Relaxed structures: ZnS

Shear strain was applied to ZnS between [001] and [110]. The strain is the decrease of the right angle between them, in hundredths of a radian. Only the atoms relaxed in the strained cells.

ZnS (F-43m), +0.75% shear strain between [001] and [110], relaxed in PBEsol (VASP):
{"group": "Cm", "cell": {"a": 6.54, "b": 3.789, "c": 3.789, "beta": 124.98}, "sites": [["S", "2a", 0.25, 0.5, 0.251], ["Zn", "2a", 0, 0, 0.999]]}

ZnS (F-43m), +0.75% shear strain between [001] and [110], relaxed in PBE (GPAW):
{"group": "Cm", "cell": {"a": 6.64, "b": 3.847, "c": 3.847, "beta": 124.98}, "sites": [["S", "2a", 0.25, 0.5, 0.2509], ["Zn", "2a", 0, 0, 0.9991]]}

ZnS (F-43m), +1.5% shear strain between [001] and [110], relaxed in PBEsol (VASP):
{"group": "Cm", "cell": {"a": 6.517, "b": 3.789, "c": 3.789, "beta": 124.69}, "sites": [["S", "2a", 0.25, 0.5, 0.2519], ["Zn", "2a", 0, 0, 0.9981]]}

ZnS (F-43m), +1.5% shear strain between [001] and [110], relaxed in PBE (GPAW):
{"group": "Cm", "cell": {"a": 6.616, "b": 3.847, "c": 3.847, "beta": 124.69}, "sites": [["S", "2a", 0.25, 0.5, 0.2518], ["Zn", "2a", 0, 0, 0.9982]]}

ZnS (F-43m), +2.25% shear strain between [001] and [110], relaxed in PBEsol (VASP):
{"group": "Cm", "cell": {"a": 6.494, "b": 3.789, "c": 3.789, "beta": 124.4}, "sites": [["S", "2a", 0.25, 0.5, 0.2529], ["Zn", "2a", 0, 0, 0.9971]]}

ZnS (F-43m), +2.25% shear strain between [001] and [110], relaxed in PBE (GPAW):
{"group": "Cm", "cell": {"a": 6.592, "b": 3.847, "c": 3.847, "beta": 124.4}, "sites": [["S", "2a", 0.2499, 0.5, 0.2527], ["Zn", "2a", 0.0001, 0, 0.9973]]}
